Relaxed structures: CuBS2

In CuBS2, one Cu atom in 8 was replaced by Sn, Sb or Te. All runs used one cell of 32 atoms, in which the atoms and the lattice relaxed.

CuBS2 (I-42d), relaxed in HISS:
{"group": "I-42d", "cell": {"a": 5.017, "c": 8.928}, "sites": [["B", "4b", 0, 0, 0.5], ["Cu", "4a", 0, 0, 0], ["S", "8d", 0.191, 0.75, 0.625]]}

Sn substituting for Cu in CuBS2 (I-42d), 1 in 8, relaxed in r2SCAN:
32
Lattice="5.105 5.0542 -0.0115 -5.1679 5.1159 0.1163 -0.1445 5.1766 8.9972" pbc="T T T"
Cu -0.136 5.003 0.121
S 1.86 3.916 0.824
S 3.549 6.294 1.078
S -1.584 6.353 1.237
S 1.551 8.856 1.189
Sn -0.195 3.167 2.238
B 2.626 5.012 2.195
Cu -0.024 7.671 2.316
B -2.669 5.128 2.36
S 1.166 5.969 3.318
S -4.026 6.117 3.369
S -1.364 9.136 3.461
S -1.756 4.382 3.883
B -0.104 5.143 4.603
Cu 2.303 7.482 4.557
Cu -2.743 7.639 4.557
B -0.13 10.174 4.559
S -1.072 6.471 5.711
S -4.232 8.962 5.727
S 0.873 8.952 5.707
S -1.114 11.472 5.665
B -0.127 7.724 6.818
Cu -2.711 10.298 6.816
Cu 2.445 10.267 6.791
B -0.113 12.752 6.8
S 3.795 8.612 7.768
S 1.179 6.696 7.882
S -1.452 8.686 7.899
S 1.102 11.74 7.935
B -2.614 12.763 9.038
B 2.369 12.757 9.002
Cu -5.28 10.242 9.079

Sn substituting for Cu in CuBS2 (I-42d), 1 in 8, relaxed in PBEsol:
32
Lattice="5.0351 4.9981 0.0336 -5.0906 5.0537 0.1112 -0.0952 5.1518 9.0166" pbc="T T T"
Cu -0.068 4.926 0.137
S 1.735 3.767 0.986
S 3.482 6.114 1.013
S -1.502 6.283 1.227
S 1.577 8.743 1.245
B 2.56 4.959 2.246
Sn -0.394 3.023 2.309
B -2.568 5.094 2.336
Cu -0.032 7.612 2.336
S 1.196 5.96 3.344
S -3.952 6.101 3.345
S -1.321 9.05 3.499
S -1.748 4.482 3.959
Cu 2.364 7.463 4.543
B -0.039 5.121 4.615
Cu -2.662 7.549 4.58
B -0.095 10.098 4.594
S -1.004 6.44 5.745
S -4.115 8.877 5.733
S 0.924 8.885 5.729
S -1.082 11.37 5.711
Cu 2.446 10.186 6.828
B -0.091 12.63 6.843
B -0.07 7.678 6.853
Cu -2.638 10.186 6.856
S 3.766 8.579 7.825
S 1.219 6.647 7.914
S -1.37 8.631 7.938
S 1.124 11.625 7.973
B 2.393 12.62 9.042
Cu -5.099 10.102 9.084
B -2.533 12.655 9.081

Sn substituting for Cu in CuBS2 (I-42d), 1 in 8, relaxed in HSE06:
32
Lattice="5.1468 5.0941 0.0133 -5.2164 5.1632 0.111 -0.1239 5.2394 8.9014" pbc="T T T"
Cu -0.132 5.036 0.111
S 1.848 3.907 0.883
S 3.537 6.329 1.077
S -1.606 6.405 1.222
S 1.61 8.93 1.199
B 2.62 5.061 2.203
Sn -0.259 3.145 2.259
B -2.652 5.169 2.317
Cu -0.042 7.764 2.291
S 1.186 6.014 3.281
S -4.053 6.162 3.29
S -1.38 9.265 3.446
S -1.766 4.491 3.876
Cu 2.352 7.556 4.516
Cu -2.755 7.69 4.511
B -0.119 10.29 4.515
B -0.082 5.196 4.556
S 0.877 9.052 5.645
S -1.084 11.591 5.618
S -1.018 6.542 5.653
S -4.281 9.054 5.667
B -0.1 7.812 6.749
Cu 2.481 10.371 6.731
B -0.109 12.873 6.747
Cu -2.725 10.404 6.751
S 3.836 8.68 7.711
S 1.209 6.805 7.814
S -1.442 8.75 7.808
S 1.128 11.885 7.871
B 2.415 12.88 8.929
B -2.628 12.896 8.96
Cu -0.151 15.428 8.994

Sb substituting for Cu in CuBS2 (I-42d), 1 in 8, relaxed in r2SCAN (doubtful: the cells may differ in a second way, such as a distortion that only some of them made, so their differences needn't come from the stated change):
32
Lattice="5.1473 5.1962 -0.0622 -5.0343 5.0832 -0.0702 0.0629 5.0227 8.9128" pbc="T T T"
Cu 5.075 5.274 -0.039
S 1.646 4.149 0.814
S 3.48 6.547 1.009
S 1.525 8.984 0.999
S -1.653 6.441 1.108
B 2.582 5.281 2.102
Cu 0.03 7.618 2.127
B -2.544 4.86 2.222
Sb 0.827 2.47 2.464
S -1.149 9.307 3.161
S -1.119 3.972 3.274
S 1.286 6.133 3.3
S 1.736 10.701 3.712
Cu -2.531 7.942 4.301
Cu 2.616 7.665 4.413
B 0.079 10.09 4.4
B 0.031 5.108 4.459
S -0.864 11.488 5.433
S -1.01 6.382 5.508
S 0.993 8.808 5.603
S -4.049 8.974 5.601
B 0.12 12.793 6.538
Cu -2.36 10.197 6.631
Cu 2.647 10.2 6.578
B 0.02 7.564 6.675
S 1.336 11.78 7.643
S 3.888 8.662 7.727
S 1.304 6.613 7.791
S -1.253 8.57 7.784
B 2.589 7.675 8.793
Cu -0.065 10.305 8.773
B 2.567 12.761 8.789

Sb substituting for Cu in CuBS2 (I-42d), 1 in 8, relaxed in PBEsol (doubtful: the cells may differ in a second way, such as a distortion that only some of them made, so their differences needn't come from the stated change):
32
Lattice="5.0745 5.1026 -0.0619 -4.989 5.0171 -0.0864 0.0642 4.9306 8.9012" pbc="T T T"
Cu 4.994 5.184 -0.034
S 1.611 4.102 0.798
S 3.441 6.464 1.018
S 1.46 8.848 0.984
S -1.651 6.351 1.102
B 2.546 5.186 2.11
Cu 0.021 7.492 2.114
B -2.528 4.82 2.189
Sb 0.82 2.402 2.447
S -1.154 9.153 3.143
S -1.123 3.897 3.254
S 1.262 6.041 3.294
S 1.727 10.532 3.725
Cu -2.477 7.751 4.297
B 0.028 5.009 4.435
Cu 2.587 7.547 4.394
B 0.057 9.939 4.39
S -0.897 11.303 5.419
S -1.013 6.265 5.502
S -3.997 8.817 5.547
S 0.981 8.662 5.586
B 0.098 12.585 6.511
Cu -2.368 10.025 6.601
Cu 2.595 10.01 6.565
B 0.014 7.433 6.668
S 1.299 11.569 7.622
S 3.84 8.524 7.721
S 1.28 6.481 7.782
S -1.252 8.445 7.761
B 2.545 7.543 8.787
Cu -0.082 10.138 8.757
B 2.51 12.55 8.769

Sb substituting for Cu in CuBS2 (I-42d), 1 in 8, relaxed in HSE06 (doubtful: the cells may differ in a second way, such as a distortion that only some of them made, so their differences needn't come from the stated change):
32
Lattice="5.2033 5.2559 -0.0696 -5.0641 5.1171 -0.0561 0.0568 5.0731 8.8116" pbc="T T T"
Cu 5.128 5.348 -0.035
S 1.697 4.186 0.795
S 3.508 6.612 1.024
S 1.59 9.072 0.986
S -1.686 6.496 1.112
B 2.617 5.318 2.085
Cu 0.055 7.688 2.113
B -2.553 4.918 2.193
Sb 0.837 2.527 2.423
S -1.149 9.402 3.129
S -1.114 4.04 3.217
S 1.306 6.151 3.269
S 1.753 10.802 3.666
Cu -2.532 8.016 4.291
B 0.093 10.191 4.349
B 0.032 5.148 4.401
Cu 2.638 7.759 4.351
S -0.996 6.437 5.438
S -0.826 11.6 5.365
S 0.974 8.898 5.534
S -4.109 9.048 5.568
Cu 2.685 10.302 6.5
B 0.138 12.906 6.469
B 0.016 7.634 6.593
Cu -2.355 10.29 6.56
S 3.922 8.712 7.641
S 1.366 11.911 7.566
S 1.315 6.703 7.688
S -1.26 8.612 7.704
B 2.605 7.743 8.688
Cu -0.072 10.4 8.67
B 2.609 12.885 8.692

Sb substituting for Cu in CuBS2 (I-42d), 1 in 8, relaxed in HISS (doubtful: the cells may differ in a second way, such as a distortion that only some of them made, so their differences needn't come from the stated change):
32
Lattice="5.2001 5.2562 -0.0638 -5.0528 5.1094 -0.0484 0.059 5.0808 8.7803" pbc="T T T"
Cu 5.126 5.342 -0.029
S 1.705 4.174 0.805
S 3.5 6.599 1.018
S 1.607 9.068 0.993
S -1.673 6.48 1.111
B 2.617 5.316 2.082
Cu 0.056 7.691 2.118
B -2.539 4.924 2.182
Sb 0.818 2.553 2.42
S -1.142 9.401 3.132
S -1.107 4.051 3.21
S 1.307 6.147 3.26
S 1.753 10.799 3.649
Cu 2.632 7.747 4.347
Cu -2.533 8.028 4.291
B 0.107 10.188 4.338
B 0.033 5.155 4.391
S -0.987 6.444 5.422
S -0.805 11.598 5.353
S 0.977 8.898 5.519
S -4.106 9.053 5.564
Cu -2.345 10.296 6.547
Cu 2.691 10.312 6.489
B 0.146 12.904 6.458
B 0.019 7.639 6.572
S 1.375 11.92 7.548
S 3.918 8.706 7.618
S 1.316 6.714 7.665
S -1.251 8.61 7.68
Cu -0.056 10.392 8.646
B 2.606 7.741 8.665
B 2.617 12.888 8.668

Te substituting for Cu in CuBS2 (I-42d), 1 in 8, spin-polarized, relaxed in r2SCAN (doubtful: the cells may differ in a second way, such as a distortion that only some of them made, so their differences needn't come from the stated change):
32
Lattice="5.1293 5.1766 -0.0649 -5.0965 5.144 -0.0564 0.0087 5.0533 8.8726" pbc="T T T"
Cu 5.049 5.238 -0.05
S 1.599 4.114 0.81
S 3.455 6.541 0.988
S 1.489 9.01 0.973
S -1.67 6.453 1.064
B 2.534 5.273 2.066
Cu -0.021 7.659 2.106
B -2.547 4.946 2.167
Te 0.871 2.367 2.573
S -1.237 9.353 3.123
S -1.194 4.051 3.2
S 1.249 6.155 3.268
S 1.633 10.725 3.683
Cu 2.584 7.734 4.346
B -0.04 5.136 4.387
Cu -2.487 8.022 4.421
B -0.038 10.129 4.391
S -0.984 11.543 5.396
S -1.073 6.409 5.477
S 0.914 8.841 5.562
S -4.17 9.054 5.559
B 0.004 12.84 6.503
B -0.046 7.592 6.641
Cu 2.569 10.205 6.55
Cu -2.473 10.252 6.589
S 1.244 11.824 7.586
S 1.243 6.629 7.744
S -1.327 8.615 7.727
S 3.828 8.656 7.682
Cu -0.13 10.339 8.717
B 2.482 12.798 8.734
B 2.528 7.681 8.757

Te substituting for Cu in CuBS2 (I-42d), 1 in 8, spin-polarized, relaxed in PBEsol (doubtful):
32
Lattice="5.0595 5.0942 -0.0646 -5.0227 5.0574 -0.0758 0.0281 4.9541 8.8769" pbc="T T T"
Cu 4.971 5.163 -0.046
S 1.562 4.063 0.809
S 3.427 6.463 0.999
S 1.444 8.867 0.953
S -1.647 6.357 1.061
B -2.517 4.885 2.125
B 2.511 5.187 2.074
Cu -0.012 7.525 2.098
Te -4.158 7.367 2.514
S -1.202 9.195 3.103
S -1.148 3.952 3.173
S 1.243 6.068 3.268
S 1.671 10.514 3.698
Cu 2.567 7.613 4.343
B -0.015 5.035 4.375
Cu -2.41 7.848 4.404
B -0.024 9.971 4.377
S -0.976 11.348 5.389
S -1.057 6.28 5.476
S -4.077 8.881 5.523
S 0.923 8.683 5.555
Cu 2.545 10.012 6.543
B 0.022 12.618 6.487
B -0.029 7.447 6.644
Cu -2.429 10.067 6.575
S 1.242 11.596 7.575
S -1.297 8.47 7.715
S 3.795 8.524 7.692
S 1.241 6.492 7.752
Cu -0.127 10.155 8.706
B 2.459 12.574 8.722
B 2.502 7.553 8.77
